Relaxed structures: La2MnAlO6

Hydrostatic pressure was applied to La2MnAlO6. The atoms and the lattice relaxed at each pressure.

La2MnAlO6 (P4/mmm), spin-polarized, unstable to distortion according to a learned potential, relaxed in PBE:
{"group": "P4/mmm", "cell": {"a": 3.866, "c": 7.67}, "sites": [["Al", "1a", 0, 0, 0], ["La", "2h", 0.5, 0.5, 0.2497], ["Mn", "1b", 0, 0, 0.5], ["O", "2e", 0, 0.5, 0.5], ["O", "2f", 0, 0.5, 0], ["O", "2g", 0, 0, 0.2446]]}

La2MnAlO6 (P4/mmm), at 4 GPa, spin-polarized, relaxed in PBE:
{"group": "P4/mmm", "cell": {"a": 3.838, "c": 7.616}, "sites": [["Al", "1a", 0, 0, 0], ["La", "2h", 0.5, 0.5, 0.2498], ["Mn", "1b", 0, 0, 0.5], ["O", "2e", 0, 0.5, 0.5], ["O", "2f", 0, 0.5, 0], ["O", "2g", 0, 0, 0.2447]]}

La2MnAlO6 (P4/mmm), at 8 GPa, spin-polarized, relaxed in PBE:
{"group": "P4/mmm", "cell": {"a": 3.814, "c": 7.569}, "sites": [["Al", "1a", 0, 0, 0], ["La", "2h", 0.5, 0.5, 0.2498], ["Mn", "1b", 0, 0, 0.5], ["O", "2e", 0, 0.5, 0.5], ["O", "2f", 0, 0.5, 0], ["O", "2g", 0, 0, 0.2447]]}

La2MnAlO6 (P4/mmm), at 12 GPa, spin-polarized, relaxed in PBE:
{"group": "P4/mmm", "cell": {"a": 3.791, "c": 7.527}, "sites": [["Al", "1a", 0, 0, 0], ["La", "2h", 0.5, 0.5, 0.2499], ["Mn", "1b", 0, 0, 0.5], ["O", "2e", 0, 0.5, 0.5], ["O", "2f", 0, 0.5, 0], ["O", "2g", 0, 0, 0.2447]]}
